Relaxed structures: Ca3NSb

In Ca3NSb, a fraction x of the Ca atoms was replaced by Ba. Every composition used one cell of 10 atoms with 6 of these sites, and the atoms and the lattice relaxed.

Ba2CaNSb (P4/mmm), relaxed in PBE (VASP):
{"group": "P4/mmm", "cell": {"a": 5.554, "c": 4.939}, "sites": [["Ba", "2e", 0, 0.5, 0.5], ["Ca", "1c", 0.5, 0.5, 0], ["N", "1d", 0.5, 0.5, 0.5], ["Sb", "1a", 0, 0, 0]]}

Ba3NSb (Pm-3m), relaxed in PBE (VASP):
{"group": "Pm-3m", "cell": {"a": 5.524}, "sites": [["Ba", "3c", 0, 0.5, 0.5], ["N", "1b", 0.5, 0.5, 0.5], ["Sb", "1a", 0, 0, 0]]}
